Monoclinic Sc4Ga3AlN8 from first principles

Sc4Ga3AlN8 was built from In4Ga3BN8 (Pm; itself made from GaN by substitution) by replacing In by Sc, then replacing B by Al.

How was it computed?
VASP relaxed the cell in PBE, with PBE PAW potentials (N, Al, Sc_sv, Ga_d), a 520 eV cutoff, Gaussian smearing of 0.1 eV. A copy was also relaxed with the machine-learned potential PET-OMAD-S.

Computing times, on virtual CPUs of a shared server
Method | k-points | One run
PBE (VASP) | 5×9×3 | 2.4 min on 6 CPUs
PET-OMAD-S | n/a | under 1 s on 1 CPU
One run is the wall time to compute the 16-atom cell from scratch, at fixed geometry with those k-points, plus any analysis of its bands, orbitals and charges, which differs between methods.

Where are the atoms?
The crystal is monoclinic (Pm). Its primitive cell in fractional coordinates:
a, b, c = 5.945, 3.368, 10.333 Å; α, β, γ = 90°, 90.06°, 90°
Al 0.3383 0 0.5021
N 0.18 0.5 0.4586
N 0.343 0 0.191
N 0.1568 0.5 0.9409
N 0.353 0 0.689
N 0.6364 0 0.4367
N 0.8234 0.5 0.1957
N 0.6878 0 0.9403
N 0.8172 0.5 0.6894
Ga 0.6585 0 0.2462
Ga 0.6701 0 0.7484
Ga 0.8398 0.5 0.9983
Sc 0.172 0.5 0.2498
Sc 0.1637 0.5 0.7345
Sc 0.3413 0 0.9895
Sc 0.8189 0.5 0.4894

Sc has 4 N at 2.06 to 2.17 Å; Al has 4 N at 1.90 to 1.98 Å; Ga has 4 N at 1.96 to 2.04 Å.

What does the calculation predict?
Property | PBE | PET-OMAD-S
Band gap (eV) | 2.64 | n/a
Formation energy (eV/atom) | −1.123 | −1.257
Volume per atom (Å³) | 12.93 | 12.42
Bulk modulus (GPa) | n/a | 129
Harmonic-mean electron mass (m_e) | 0.350 | n/a

In PBE the gap is nearly direct; the valence edge is mainly N p.

What is known of its stability?
At 0 K, PET-OMAD-S finds no imaginary vibration in a supercell of 32 atoms.